Relaxed structures: LaAuGa2

In LaAuGa2, every Au atom was replaced by Cu, Zn or Ag. Each began in the structure of LaAuGa2, and the atoms and the lattice relaxed within its symmetry.

LaAuGa2 (R-3m), relaxed in AM05 (VASP):
{"group": "R-3m", "cell": {"a": 4.344, "c": 15.731}, "sites": [["Au", "3b", 0, 0, 0.5], ["Ga", "6c", 0, 0, 0.2161], ["La", "3a", 0, 0, 0]]}

LaAuGa2 (R-3m), relaxed in vdW-DF2 (VASP):
{"group": "R-3m", "cell": {"a": 4.575, "c": 16.438}, "sites": [["Au", "3b", 0, 0, 0.5], ["Ga", "6c", 0, 0, 0.2207], ["La", "3a", 0, 0, 0]]}

LaAuGa2 (R-3m), relaxed in HSE06 (our DFT code):
{"group": "R-3m", "cell": {"a": 4.365, "c": 16.245}, "sites": [["Au", "3b", 0, 0, 0.5], ["Ga", "6c", 0, 0, 0.2149], ["La", "3a", 0, 0, 0]]}

LaAuGa2 (R-3m), relaxed in HSE03 (our DFT code):
{"group": "R-3m", "cell": {"a": 4.37, "c": 16.247}, "sites": [["Au", "3b", 0, 0, 0.5], ["Ga", "6c", 0, 0, 0.215], ["La", "3a", 0, 0, 0]]}

LaCuGa2 (R-3m), relaxed in PBEsol (our DFT code):
{"group": "R-3m", "cell": {"a": 4.155, "c": 16.18}, "sites": [["Cu", "3b", 0, 0, 0.5], ["Ga", "6c", 0, 0, 0.2098], ["La", "3a", 0, 0, 0]]}

LaCuGa2 (R-3m), relaxed in AM05 (VASP):
{"group": "R-3m", "cell": {"a": 4.162, "c": 16.153}, "sites": [["Cu", "3b", 0, 0, 0.5], ["Ga", "6c", 0, 0, 0.2095], ["La", "3a", 0, 0, 0]]}

LaCuGa2 (R-3m), relaxed in HSE06 (our DFT code):
{"group": "R-3m", "cell": {"a": 4.216, "c": 16.491}, "sites": [["Cu", "3b", 0, 0, 0.5], ["Ga", "6c", 0, 0, 0.2088], ["La", "3a", 0, 0, 0]]}

LaCuGa2 (R-3m), relaxed in HSE03 (our DFT code):
{"group": "R-3m", "cell": {"a": 4.22, "c": 16.497}, "sites": [["Cu", "3b", 0, 0, 0.5], ["Ga", "6c", 0, 0, 0.2089], ["La", "3a", 0, 0, 0]]}

LaZnGa2 (R-3m), relaxed in PBEsol (our DFT code):
{"group": "R-3m", "cell": {"a": 4.241, "c": 16.179}, "sites": [["Ga", "6c", 0, 0, 0.2157], ["La", "3a", 0, 0, 0], ["Zn", "3b", 0, 0, 0.5]]}

LaZnGa2 (R-3m), relaxed in AM05 (VASP):
{"group": "R-3m", "cell": {"a": 4.248, "c": 16.148}, "sites": [["Ga", "6c", 0, 0, 0.2155], ["La", "3a", 0, 0, 0], ["Zn", "3b", 0, 0, 0.5]]}

LaZnGa2 (R-3m), relaxed in HSE06 (our DFT code):
{"group": "R-3m", "cell": {"a": 4.299, "c": 16.464}, "sites": [["Ga", "6c", 0, 0, 0.2152], ["La", "3a", 0, 0, 0], ["Zn", "3b", 0, 0, 0.5]]}

LaZnGa2 (R-3m), relaxed in HSE03 (our DFT code):
{"group": "R-3m", "cell": {"a": 4.305, "c": 16.463}, "sites": [["Ga", "6c", 0, 0, 0.2153], ["La", "3a", 0, 0, 0], ["Zn", "3b", 0, 0, 0.5]]}

LaAgGa2 (R-3m), relaxed in PBEsol (our DFT code):
{"group": "R-3m", "cell": {"a": 4.376, "c": 15.715}, "sites": [["Ag", "3b", 0, 0, 0.5], ["Ga", "6c", 0, 0, 0.2153], ["La", "3a", 0, 0, 0]]}

LaAgGa2 (R-3m), relaxed in AM05 (VASP):
{"group": "R-3m", "cell": {"a": 4.38, "c": 15.704}, "sites": [["Ag", "3b", 0, 0, 0.5], ["Ga", "6c", 0, 0, 0.2149], ["La", "3a", 0, 0, 0]]}

LaAgGa2 (R-3m), relaxed in vdW-DF2 (VASP):
{"group": "R-3m", "cell": {"a": 4.637, "c": 16.182}, "sites": [["Ag", "3b", 0, 0, 0.5], ["Ga", "6c", 0, 0, 0.2199], ["La", "3a", 0, 0, 0]]}

LaAgGa2 (R-3m), relaxed in HSE06 (our DFT code):
{"group": "R-3m", "cell": {"a": 4.411, "c": 16.231}, "sites": [["Ag", "3b", 0, 0, 0.5], ["Ga", "6c", 0, 0, 0.2138], ["La", "3a", 0, 0, 0]]}

LaAgGa2 (R-3m), relaxed in HSE03 (our DFT code):
{"group": "R-3m", "cell": {"a": 4.417, "c": 16.218}, "sites": [["Ag", "3b", 0, 0, 0.5], ["Ga", "6c", 0, 0, 0.214], ["La", "3a", 0, 0, 0]]}

LaZnGa2 (R-3m), held on the lattice of LaAuGa2, relaxed in r2SCAN (our DFT code):
{"group": "R-3m", "cell": {"a": 4.355, "c": 16.221}, "sites": [["Ga", "6c", 0, 0, 0.2154], ["La", "3a", 0, 0, 0], ["Zn", "3b", 0, 0, 0.5]]}

LaZnGa2 (R-3m), held on the lattice of LaAuGa2, relaxed in PBEsol (our DFT code):
{"group": "R-3m", "cell": {"a": 4.343, "c": 15.748}, "sites": [["Ga", "6c", 0, 0, 0.2165], ["La", "3a", 0, 0, 0], ["Zn", "3b", 0, 0, 0.5]]}

LaZnGa2 (R-3m), held on the lattice of LaAuGa2, relaxed in AM05 (VASP):
{"group": "R-3m", "cell": {"a": 4.344, "c": 15.728}, "sites": [["Ga", "6c", 0, 0, 0.2161], ["La", "3a", 0, 0, 0], ["Zn", "3b", 0, 0, 0.5]]}

LaZnGa2 (R-3m), held on the lattice of LaAuGa2, relaxed in HSE06 (our DFT code):
{"group": "R-3m", "cell": {"a": 4.365, "c": 16.244}, "sites": [["Ga", "6c", 0, 0, 0.2157], ["La", "3a", 0, 0, 0], ["Zn", "3b", 0, 0, 0.5]]}

LaZnGa2 (R-3m), held on the lattice of LaAuGa2, relaxed in HSE03 (our DFT code):
{"group": "R-3m", "cell": {"a": 4.37, "c": 16.249}, "sites": [["Ga", "6c", 0, 0, 0.2157], ["La", "3a", 0, 0, 0], ["Zn", "3b", 0, 0, 0.5]]}
